Relaxed structures: SrCaO2

In SrCaO2, a fraction x of the O atoms was replaced by S. Every composition used one cell of 8 atoms with 4 of these sites, and the atoms and the lattice relaxed.

SrCaO2 (I41/amd), relaxed in HSE06 (VASP):
{"group": "I4_1/amd", "origin": 2, "cell": {"a": 5.009, "c": 9.943}, "sites": [["Ca", "4a", 0, 0.25, 0.875], ["O", "8e", 0, 0.25, 0.1154], ["Sr", "4b", 0, 0.25, 0.375]]}

SrCaO2 (I41/amd), relaxed in PBEsol (VASP):
{"group": "I4_1/amd", "origin": 2, "cell": {"a": 4.979, "c": 9.88}, "sites": [["Ca", "4a", 0, 0.25, 0.875], ["O", "8e", 0, 0.25, 0.1152], ["Sr", "4b", 0, 0.25, 0.375]]}

SrCaO2 (I41/amd), relaxed in vdW-DF-C09 (SIESTA):
{"group": "I4_1/amd", "origin": 2, "cell": {"a": 4.976, "c": 9.882}, "sites": [["Ca", "4a", 0, 0.25, 0.875], ["O", "8e", 0, 0.25, 0.1152], ["Sr", "4b", 0, 0.25, 0.375]]}

Sr2Ca2SO3 (Imm2), unstable to distortion according to a learned potential, relaxed in PBEsol (VASP):
{"group": "Imm2", "cell": {"a": 5.196, "b": 5.366, "c": 10.287}, "sites": [["Ca", "2a", 0, 0, 0.9791], ["Ca", "2b", 0, 0.5, 0.7571], ["O", "2a", 0, 0, 0.7594], ["O", "2b", 0, 0.5, 0.5021], ["O", "2b", 0, 0.5, 0.9846], ["S", "2a", 0, 0, 0.2386], ["Sr", "2a", 0, 0, 0.5207], ["Sr", "2b", 0, 0.5, 0.2584]]}

Sr2Ca2SO3 (Imm2), unstable to distortion according to a learned potential, relaxed in r2SCAN (VASP):
{"group": "Imm2", "cell": {"a": 5.243, "b": 5.41, "c": 10.361}, "sites": [["Ca", "2a", 0, 0, 0.979], ["Ca", "2b", 0, 0.5, 0.7562], ["O", "2a", 0, 0, 0.7592], ["O", "2b", 0, 0.5, 0.5028], ["O", "2b", 0, 0.5, 0.9853], ["S", "2a", 0, 0, 0.2389], ["Sr", "2a", 0, 0, 0.5207], ["Sr", "2b", 0, 0.5, 0.2578]]}

Sr2Ca2SO3 (Imm2), unstable to distortion according to a learned potential, relaxed in vdW-DF-C09 (SIESTA):
{"group": "Imm2", "cell": {"a": 5.195, "b": 5.354, "c": 10.293}, "sites": [["Ca", "2a", 0, 0, 0.979], ["Ca", "2b", 0, 0.5, 0.7563], ["O", "2a", 0, 0, 0.7593], ["O", "2b", 0, 0.5, 0.503], ["O", "2b", 0, 0.5, 0.9852], ["S", "2a", 0, 0, 0.2386], ["Sr", "2a", 0, 0, 0.5207], ["Sr", "2b", 0, 0.5, 0.2579]]}

SrCaSO (I41md), unstable to distortion according to a learned potential, relaxed in PBEsol (VASP):
{"group": "I4_1md", "cell": {"a": 5.534, "c": 10.552}, "sites": [["Ca", "4a", 0, 0, 0.774], ["O", "4a", 0, 0, 0.9914], ["S", "4a", 0, 0, 0.5107], ["Sr", "4a", 0, 0, 0.2239]]}

SrCaSO (I41md), unstable to distortion according to a learned potential, relaxed in r2SCAN (VASP):
{"group": "I4_1md", "cell": {"a": 5.586, "c": 10.649}, "sites": [["Ca", "4a", 0, 0, 0.7741], ["O", "4a", 0, 0, 0.9915], ["S", "4a", 0, 0, 0.5107], ["Sr", "4a", 0, 0, 0.2237]]}

SrCaSO (I41md), unstable to distortion according to a learned potential, relaxed in vdW-DF-C09 (SIESTA):
{"group": "I4_1md", "cell": {"a": 5.533, "c": 10.587}, "sites": [["Ca", "4a", 0, 0, 0.774], ["O", "4a", 0, 0, 0.9915], ["S", "4a", 0, 0, 0.5108], ["Sr", "4a", 0, 0, 0.2237]]}

Sr2Ca2S3O (Imm2), unstable to distortion according to a learned potential, relaxed in PBEsol (VASP):
{"group": "Imm2", "cell": {"a": 5.622, "b": 5.738, "c": 11.173}, "sites": [["Ca", "2a", 0, 0, 0.9992], ["Ca", "2b", 0, 0.5, 0.7818], ["O", "2b", 0, 0.5, 0.9909], ["S", "2a", 0, 0, 0.2439], ["S", "2a", 0, 0, 0.7586], ["S", "2b", 0, 0.5, 0.5075], ["Sr", "2a", 0, 0, 0.4988], ["Sr", "2b", 0, 0.5, 0.2192]]}

Sr2Ca2S3O (Imm2), unstable to distortion according to a learned potential, relaxed in r2SCAN (VASP):
{"group": "Imm2", "cell": {"a": 5.682, "b": 5.798, "c": 11.288}, "sites": [["Ca", "2a", 0, 0, 0.9993], ["Ca", "2b", 0, 0.5, 0.7818], ["O", "2b", 0, 0.5, 0.991], ["S", "2a", 0, 0, 0.2439], ["S", "2a", 0, 0, 0.7586], ["S", "2b", 0, 0.5, 0.5075], ["Sr", "2a", 0, 0, 0.4988], ["Sr", "2b", 0, 0.5, 0.219]]}

Sr2Ca2S3O (Imm2), unstable to distortion according to a learned potential, relaxed in vdW-DF-C09 (SIESTA):
{"group": "Imm2", "cell": {"a": 5.632, "b": 5.744, "c": 11.202}, "sites": [["Ca", "2a", 0, 0, 0.9992], ["Ca", "2b", 0, 0.5, 0.7815], ["O", "2b", 0, 0.5, 0.991], ["S", "2a", 0, 0, 0.2439], ["S", "2a", 0, 0, 0.7587], ["S", "2b", 0, 0.5, 0.5077], ["Sr", "2a", 0, 0, 0.4988], ["Sr", "2b", 0, 0.5, 0.2192]]}

SrCaS2 (I41/amd), relaxed in PBEsol (VASP):
{"group": "I4_1/amd", "origin": 2, "cell": {"a": 5.829, "c": 11.595}, "sites": [["Ca", "4a", 0, 0.25, 0.875], ["S", "8e", 0, 0.25, 0.1181], ["Sr", "4b", 0, 0.25, 0.375]]}

SrCaS2 (I41/amd), relaxed in r2SCAN (VASP):
{"group": "I4_1/amd", "origin": 2, "cell": {"a": 5.896, "c": 11.731}, "sites": [["Ca", "4a", 0, 0.25, 0.875], ["S", "8e", 0, 0.25, 0.118], ["Sr", "4b", 0, 0.25, 0.375]]}

SrCaS2 (I41/amd), relaxed in vdW-DF-C09 (SIESTA):
{"group": "I4_1/amd", "origin": 2, "cell": {"a": 5.842, "c": 11.624}, "sites": [["Ca", "4a", 0, 0.25, 0.875], ["S", "8e", 0, 0.25, 0.1181], ["Sr", "4b", 0, 0.25, 0.375]]}
